Relaxed structures: Ba2La4As3N2

One point defect at a time was put into Ba2La4As3N2: N vacancy; As vacancy (8-fold site); La vacancy. The perfect cell has 33 atoms. Its lattice was held, and the atoms relaxed.

A neutral N vacancy in Ba2La4As3N2 (I4/mmm), 33-atom cell, relaxed in r2SCAN:
{"group": "Fmm2", "cell": {"a": 6.954, "b": 20.861, "c": 25.844}, "sites": [["As", "4a", 0, 0, 0.1657], ["As", "4a", 0, 0, 0.8354], ["As", "4a", 0, 0, 0.9986], ["As", "8c", 0, 0.1647, 0.3347], ["As", "8c", 0, 0.1664, 0.6669], ["As", "8c", 0, 0.1667, 0.4999], ["Ba", "4a", 0, 0, 0.2959], ["Ba", "4a", 0, 0, 0.6972], ["Ba", "8c", 0, 0.1665, 0.8009], ["Ba", "8c", 0, 0.1679, 0.1969], ["La", "8b", 0.25, 0.25, 0.0795], ["La", "8b", 0.25, 0.25, 0.4213], ["La", "16e", 0.2469, 0.0876, 0.9208], ["La", "16e", 0.2495, 0.0835, 0.5799], ["N", "4a", 0, 0, 0.5951], ["N", "8c", 0, 0.1621, 0.9077], ["N", "8c", 0, 0.1666, 0.0948]]}

A neutral N vacancy in Ba2La4As3N2 (I4/mmm), 33-atom cell, relaxed in PBEsol:
{"group": "Fmm2", "cell": {"a": 6.871, "b": 20.613, "c": 25.457}, "sites": [["As", "4a", 0, 0, 0.1653], ["As", "4a", 0, 0, 0.8361], ["As", "4a", 0, 0, 0.9984], ["As", "8c", 0, 0.1642, 0.3353], ["As", "8c", 0, 0.1665, 0.6662], ["As", "8c", 0, 0.1668, 0.4997], ["Ba", "4a", 0, 0, 0.2946], ["Ba", "4a", 0, 0, 0.6977], ["Ba", "8c", 0, 0.1664, 0.8004], ["Ba", "8c", 0, 0.168, 0.1973], ["La", "8b", 0.25, 0.25, 0.0796], ["La", "8b", 0.25, 0.25, 0.4212], ["La", "16e", 0.2471, 0.0872, 0.9209], ["La", "16e", 0.2495, 0.0835, 0.5798], ["N", "4a", 0, 0, 0.5962], ["N", "8c", 0, 0.1619, 0.9074], ["N", "8c", 0, 0.1666, 0.0956]]}

A neutral As vacancy (8-fold site) in Ba2La4As3N2 (I4/mmm), 33-atom cell, relaxed in r2SCAN:
{"group": "Fmmm", "cell": {"a": 6.954, "b": 20.861, "c": 25.844}, "sites": [["As", "8h", 0, 0.1655, 0.5], ["As", "8i", 0, 0, 0.1631], ["As", "16m", 0, 0.1657, 0.3341], ["Ba", "8i", 0, 0, 0.3011], ["Ba", "16m", 0, 0.1681, 0.1975], ["La", "16j", 0.25, 0.25, 0.0786], ["La", "32p", 0.2469, 0.0844, 0.4182], ["N", "8i", 0, 0, 0.4035], ["N", "16m", 0, 0.1661, 0.0949]]}

A neutral As vacancy (8-fold site) in Ba2La4As3N2 (I4/mmm), 33-atom cell, relaxed in PBEsol:
{"group": "Fmmm", "cell": {"a": 6.871, "b": 20.613, "c": 25.457}, "sites": [["As", "8h", 0, 0.1655, 0.5], ["As", "8i", 0, 0, 0.1626], ["As", "16m", 0, 0.1657, 0.3347], ["Ba", "8i", 0, 0, 0.3003], ["Ba", "16m", 0, 0.1681, 0.1982], ["La", "16j", 0.25, 0.25, 0.0788], ["La", "32p", 0.2468, 0.0844, 0.418], ["N", "8i", 0, 0, 0.4023], ["N", "16m", 0, 0.166, 0.0959]]}

A neutral La vacancy in Ba2La4As3N2 (I4/mmm), 33-atom cell, relaxed in r2SCAN:
32
Lattice="4.917 4.917 0 4.917 -9.8339 0 2.4585 2.4585 -12.922" pbc="T T T"
La 10.229 -3.015 -10.859
La 4.913 2.39 -10.882
La 7.113 -4.832 -10.814
La 7.526 -0.263 -10.774
La 4.423 -2.112 -10.726
N 9.573 -4.997 -10.499
N 5.218 0.08 -10.435
N 9.777 0.426 -10.431
As 7.35 -7.268 -8.567
As 7.483 -2.483 -8.618
As 7.294 2.396 -8.45
Ba 4.783 0.102 -7.867
Ba 4.979 4.855 -7.864
Ba 4.901 -4.859 -7.826
Ba 7.339 -2.401 -5.236
Ba 2.543 2.541 -5.188
Ba 7.25 2.366 -5.142
As 4.858 -4.936 -4.275
As 9.862 -4.82 -4.308
As 4.903 -0.002 -4.256
N 7.171 -2.435 -2.471
N 7.396 -7.233 -2.431
N 2.311 -2.402 -2.379
La 2.51 -0.071 -2.274
La 7.622 -4.776 -2.152
La 5.17 -7.272 -2.133
La 4.806 -2.666 -2.125
La 7.341 -0.217 -2.015
La 4.943 2.373 -1.775
As 5.022 -4.979 -0.062
As 4.845 -0.212 -0.108
As 0.113 0.114 -0.131

A neutral La vacancy in Ba2La4As3N2 (I4/mmm), 33-atom cell, relaxed in PBEsol:
32
Lattice="4.8585 4.8585 0 4.8585 -9.7171 0 2.4293 2.4293 -12.7284" pbc="T T T"
La 7.057 -4.796 -10.658
La 10.099 -2.926 -10.684
La 4.875 2.377 -10.72
La 4.406 -2.103 -10.564
La 7.439 -0.252 -10.606
N 9.464 -4.925 -10.313
N 5.157 0.091 -10.255
N 9.674 0.405 -10.247
As 7.275 -7.178 -8.45
As 7.396 -2.465 -8.51
As 7.206 2.348 -8.349
Ba 4.851 -4.802 -7.694
Ba 4.714 0.104 -7.741
Ba 4.923 4.798 -7.736
Ba 7.236 -2.371 -5.168
Ba 7.355 -7.218 -5.117
Ba 7.16 2.35 -5.072
As 4.801 -4.877 -4.207
As 9.735 -4.795 -4.23
As 4.857 0.001 -4.186
N 7.089 -2.405 -2.458
N 7.267 -7.175 -2.421
N 2.267 -2.386 -2.356
La 2.496 -0.044 -2.234
La 5.034 -7.209 -2.112
La 7.502 -4.753 -2.126
La 4.764 -2.614 -2.09
La 7.28 -0.167 -2.002
La 4.874 2.36 -1.75
As 4.972 -4.924 -0.055
As 4.807 -0.214 -0.1
As 0.117 0.112 -0.119
